Monoclinic CuAu3Sb8 from first principles

CuAu3Sb8 was derived from PdSb2 (Pnnm) by replacing Pd by Cu, then replacing 75% of the Cu by Au in an ordered pattern.

We optimised the atoms and lattice with plane-wave r2SCAN, keeping the symmetry. For comparison we relaxed it with PBEsol.

Computing times, on virtual CPUs of a shared AMD EPYC server
Method | k-points | One run
r2SCAN | 5×5×5 | 2.6 min on 1 CPU
PBEsol | 5×5×5 | 1.8 min on 1 CPU
r2SCAN+SOC | 5×5×5 | 79 s on 6 CPUs
One run is the wall time to compute the 12-atom cell from scratch, at fixed geometry with those k-points, plus any analysis of its bands, orbitals and charges, which differs between methods.

The density of states is a broadened average over interpolated bands, and can be 20% or more from the value at the Fermi level itself.

Property | r2SCAN | PBEsol
Formation energy (eV/atom) | −0.013 | −0.037
Volume per atom (Å³) | 25.63 | 24.99
Bulk modulus (GPa) | n/a | 82
Density of states within 0.4 eV of E_F (states/eV per atom) | 0.40 | 0.42
Shear modulus (GPa) | n/a | 21
Debye temperature from elasticity (K) | n/a | 174

It has no band gap in r2SCAN, and the states at the Fermi level are mainly Sb p. The machine-learned potential SevenNet-0 has no result, as it relaxes the crystal to another structure.

At 0 K, r2SCAN finds no imaginary vibration at the zone centre. Its r2SCAN energy of mixing from CuSb2 and AuSb2 in the Pnnm structure is −3 meV/atom.

data_CuAu3Sb8
_symmetry_space_group_name_H-M 'C2/m'
_symmetry_Int_Tables_number 12
_cell_length_a 10.85
_cell_length_b 8.483
_cell_length_c 8.588
_cell_angle_alpha 90
_cell_angle_beta 128.91
_cell_angle_gamma 90
loop_
_atom_site_label
_atom_site_fract_x
_atom_site_fract_y
_atom_site_fract_z
Au1 0 0.2511 0
Cu1 0 0.5 0.5
Au2 0 0 0.5
Sb1 0.2971 0.2411 0.3752
Sb2 0.4288 0 0.1421
Sb3 0.0864 0 0.8769